Computed properties of BaNiSn2 (Cmcm)

The starting structure is a calculated one from the Alexandria database (agm002168635).

How was it computed?
PBEsol: plane-wave DFT, gave the structure
HSE06: hybrid DFT, relaxed for itself
SevenNet-l3i5: machine-learned potential, relaxed for itself

Computing times, on virtual CPUs of a shared AMD EPYC server
Method | k-points | One run
PBEsol | 8×8×8 | 97 s on 1 CPU
r2SCAN | 8×8×8 | 1.7 min on 1 CPU
HSE06 | 7×7×7 | 83 s on 12 CPUs
HISS | 7×7×7 | 95 s on 12 CPUs
SevenNet-l3i5 | n/a | under 1 s on 1 CPU
One run is the wall time to compute the 8-atom cell from scratch, at fixed geometry with those k-points, plus any analysis of its bands, orbitals and charges, which differs between methods.

The properties listed below are for a state with no moment on Ni. HSE06 tends to make a metal's bands too wide and its moments too large, so a GGA is often nearer to measurement. The density of states is a broadened average over interpolated bands, and can be 20% or more from the value at the Fermi level itself.

Where are the atoms?
data_BaNiSn2
_symmetry_space_group_name_H-M 'Cmcm'
_symmetry_Int_Tables_number 63
_cell_length_a 4.736
_cell_length_b 18.457
_cell_length_c 4.631
_cell_angle_alpha 90
_cell_angle_beta 90
_cell_angle_gamma 90
loop_
_atom_site_label
_atom_site_fract_x
_atom_site_fract_y
_atom_site_fract_z
Ni1 0 0.6848 0.25
Sn1 0 0.5478 0.25
Sn2 0 0.2509 0.25
Ba1 0 0.1091 0.75

What is known of its stability?
At 0 K, PBEsol finds no imaginary vibration at the zone centre.

What does the calculation predict?
Formation energy (eV/atom): PBEsol gives −0.544, HSE06 gives −0.515, SevenNet-l3i5 gives −0.506
Volume per atom (Å³): PBEsol gives 25.30, HSE06 gives 26.00, SevenNet-l3i5 gives 26.88
Bulk modulus (GPa): PBEsol gives 62, HSE06 gives 58, SevenNet-l3i5 gives 48
Density of states at E_F (states/eV per atom): PBEsol gives 0.60, HSE06 gives 0.44
Shear modulus (GPa): PBEsol gives 32, HSE06 gives 33, SevenNet-l3i5 gives 15
Debye temperature from elasticity (K): PBEsol gives 240, HSE06 gives 244, SevenNet-l3i5 gives 168

It has no band gap in PBEsol, and the states at the Fermi level are mainly Sn p and Ni d. It has none in HSE06 or HISS either.